Relaxed structures: CaFe2Al3

Shear strain was applied to CaFe2Al3 between [110] and [001]. The strain is the decrease of the right angle between them, in hundredths of a radian. Indices refer to the conventional cell of the ordered crystal (P4/mmm). Only the atoms relaxed in the strained cells.

CaFe2Al3 (P4/mmm), spin-polarized, relaxed in rev-vdW-DF2 (VASP):
{"group": "P4/mmm", "cell": {"a": 2.957, "c": 10.35}, "sites": [["Al", "1d", 0.5, 0.5, 0.5], ["Al", "2h", 0.5, 0.5, 0.2346], ["Ca", "1a", 0, 0, 0], ["Fe", "2g", 0, 0, 0.3654]]}

CaFe2Al3 (P4/mmm), +1.12% shear strain between [110] and [001], spin-polarized, relaxed in r2SCAN (our DFT code):
{"group": "C2/m", "cell": {"a": 4.395, "b": 4.395, "c": 10.104, "beta": 90.64}, "sites": [["Al", "2d", 0, 0.5, 0.5], ["Al", "4i", 0.0008, 0.5, 0.2332], ["Ca", "2a", 0, 0, 0], ["Fe", "4i", 0.0011, 0, 0.3719]]}

CaFe2Al3 (P4/mmm), +1.12% shear strain between [110] and [001], spin-polarized, relaxed in PBEsol (our DFT code) (doubtful: it relaxed to a cell whose proportions differ from the given one's by over 8%):
{"group": "C2/m", "cell": {"a": 4.154, "b": 4.153, "c": 10.34, "beta": 90.64}, "sites": [["Al", "2d", 0, 0.5, 0.5], ["Al", "4i", 0.0022, 0.5, 0.7649], ["Ca", "2a", 0, 0, 0], ["Fe", "4i", 0.0011, 0, 0.634]]}

CaFe2Al3 (P4/mmm), +1.12% shear strain between [110] and [001], spin-polarized, relaxed in rev-vdW-DF2 (VASP):
{"group": "C2/m", "cell": {"a": 4.181, "b": 4.181, "c": 10.349, "beta": 90.64}, "sites": [["Al", "2d", 0, 0.5, 0.5], ["Al", "4i", 0.0021, 0.5, 0.7654], ["Ca", "2a", 0, 0, 0], ["Fe", "4i", 0.001, 0, 0.6347]]}

CaFe2Al3 (P4/mmm), +1.12% shear strain between [110] and [001], spin-polarized, relaxed in HSE06 (our DFT code):
{"group": "C2/m", "cell": {"a": 4.451, "b": 4.451, "c": 10.134, "beta": 90.64}, "sites": [["Al", "2d", 0, 0.5, 0.5], ["Al", "4i", 0.0013, 0.5, 0.2289], ["Ca", "2a", 0, 0, 0], ["Fe", "4i", 0.0015, 0, 0.3667]]}

CaFe2Al3 (P4/mmm), +2.25% shear strain between [110] and [001], spin-polarized, relaxed in r2SCAN (our DFT code):
{"group": "C2/m", "cell": {"a": 4.395, "b": 4.395, "c": 10.105, "beta": 91.29}, "sites": [["Al", "2d", 0, 0.5, 0.5], ["Al", "4i", 0.0011, 0.5, 0.233], ["Ca", "2a", 0, 0, 0], ["Fe", "4i", 0.0017, 0, 0.3718]]}

CaFe2Al3 (P4/mmm), +2.25% shear strain between [110] and [001], spin-polarized, relaxed in PBEsol (our DFT code) (doubtful: it relaxed to a cell whose proportions differ from the given one's by over 8%):
{"group": "C2/m", "cell": {"a": 4.154, "b": 4.153, "c": 10.34, "beta": 91.29}, "sites": [["Al", "2d", 0, 0.5, 0.5], ["Al", "4i", 0.0045, 0.5, 0.7649], ["Ca", "2a", 0, 0, 0], ["Fe", "4i", 0.0022, 0, 0.634]]}

CaFe2Al3 (P4/mmm), +2.25% shear strain between [110] and [001], spin-polarized, relaxed in rev-vdW-DF2 (VASP):
{"group": "C2/m", "cell": {"a": 4.182, "b": 4.181, "c": 10.35, "beta": 91.29}, "sites": [["Al", "2d", 0, 0.5, 0.5], ["Al", "4i", 0.0042, 0.5, 0.7654], ["Ca", "2a", 0, 0, 0], ["Fe", "4i", 0.002, 0, 0.6347]]}

CaFe2Al3 (P4/mmm), +2.25% shear strain between [110] and [001], spin-polarized, relaxed in HSE06 (our DFT code):
{"group": "C2/m", "cell": {"a": 4.451, "b": 4.451, "c": 10.135, "beta": 91.29}, "sites": [["Al", "2d", 0, 0.5, 0.5], ["Al", "4i", 0.0021, 0.5, 0.2288], ["Ca", "2a", 0, 0, 0], ["Fe", "4i", 0.0027, 0, 0.3666]]}

CaFe2Al3 (P4/mmm), +3.38% shear strain between [110] and [001], spin-polarized, relaxed in r2SCAN (our DFT code):
{"group": "C2/m", "cell": {"a": 4.395, "b": 4.395, "c": 10.106, "beta": 91.94}, "sites": [["Al", "2d", 0, 0.5, 0.5], ["Al", "4i", 0.001, 0.5, 0.2328], ["Ca", "2a", 0, 0, 0], ["Fe", "4i", 0.0021, 0, 0.3717]]}

CaFe2Al3 (P4/mmm), +3.38% shear strain between [110] and [001], spin-polarized, relaxed in PBEsol (our DFT code) (doubtful: it relaxed to a cell whose proportions differ from the given one's by over 8%):
{"group": "C2/m", "cell": {"a": 4.154, "b": 4.153, "c": 10.341, "beta": 91.94}, "sites": [["Al", "2d", 0, 0.5, 0.5], ["Al", "4i", 0.0068, 0.5, 0.7648], ["Ca", "2a", 0, 0, 0], ["Fe", "4i", 0.0033, 0, 0.634]]}

CaFe2Al3 (P4/mmm), +3.38% shear strain between [110] and [001], spin-polarized, relaxed in rev-vdW-DF2 (VASP):
{"group": "C2/m", "cell": {"a": 4.182, "b": 4.181, "c": 10.35, "beta": 91.94}, "sites": [["Al", "2d", 0, 0.5, 0.5], ["Al", "4i", 0.0063, 0.5, 0.7653], ["Ca", "2a", 0, 0, 0], ["Fe", "4i", 0.003, 0, 0.6347]]}

CaFe2Al3 (P4/mmm), +3.38% shear strain between [110] and [001], spin-polarized, relaxed in HSE06 (our DFT code):
{"group": "C2/m", "cell": {"a": 4.451, "b": 4.451, "c": 10.136, "beta": 91.94}, "sites": [["Al", "2d", 0, 0.5, 0.5], ["Al", "4i", 0.003, 0.5, 0.2288], ["Ca", "2a", 0, 0, 0], ["Fe", "4i", 0.0039, 0, 0.3667]]}
